Hexagonal Sc3GaN from first principles

This crystal was derived from Sc3GaO (P63/mmc) by replacing O by N.

Structure relaxed by r2SCAN in a DFT program. Relaxed separately: the hybrid HSE06, PBEsol and the machine-learned potential MACE-MPA-0.

Computing times, on virtual CPUs of a shared Intel Xeon server
Method | k-points | One run
r2SCAN | 6×6×6 | 66 s on 1 CPU
PBEsol | 6×6×6 | 46 s on 1 CPU
r2SCAN+D3(BJ) | 6×6×6 | 41 s on 1 CPU
HSE06 | 6×6×6 | 1.8 min on 6 CPUs
HSE12s | 6×6×6 | 98 s on 6 CPUs
MACE-MPA-0 | n/a | under 1 s on 1 CPU
One run is the wall time to compute the 10-atom cell from scratch, at fixed geometry with those k-points, plus any analysis of its bands, orbitals and charges, which differs between methods.

HSE06 tends to make a metal's bands too wide and its moments too large, so a GGA is often nearer to measurement. The density of states is a broadened average over interpolated bands, and can be 20% or more from the value at the Fermi level itself.

data_Sc3GaN
_symmetry_space_group_name_H-M 'P63/mmc'
_symmetry_Int_Tables_number 194
_cell_length_a 6.127
_cell_length_b 6.127
_cell_length_c 5.288
_cell_angle_alpha 90
_cell_angle_beta 90
_cell_angle_gamma 120
loop_
_atom_site_label
_atom_site_fract_x
_atom_site_fract_y
_atom_site_fract_z
N1 0 0 0
Sc1 0.3244 0.1622 0.25
Ga1 0.3333 0.6667 0.25

Property | Method and value
Formation energy (eV/atom) | r2SCAN gives −1.175, HSE06 gives −1.128, PBEsol gives −1.125, MACE-MPA-0 gives −1.064
Volume per atom (Å³) | r2SCAN gives 17.19, HSE06 gives 17.27, PBEsol gives 16.74, MACE-MPA-0 gives 17.39
Bulk modulus (GPa) | PBEsol gives 90
Density of states at E_F (states/eV per atom) | r2SCAN gives 0.88, HSE06 gives 0.70, PBEsol gives 0.89
Shear modulus (GPa) | PBEsol gives 56
Debye temperature from elasticity (K) | PBEsol gives 463
Highest phonon at Γ (cm⁻¹) | PBEsol gives 713, MACE-MPA-0 gives 594

It has no band gap in r2SCAN, and the states at the Fermi level are mainly Sc d. It has none in HSE06 or HSE12s either.

At 0 K, r2SCAN finds no imaginary vibration in a supercell of 80 atoms, though MACE-MPA-0 finds almost no stiffness against one strain.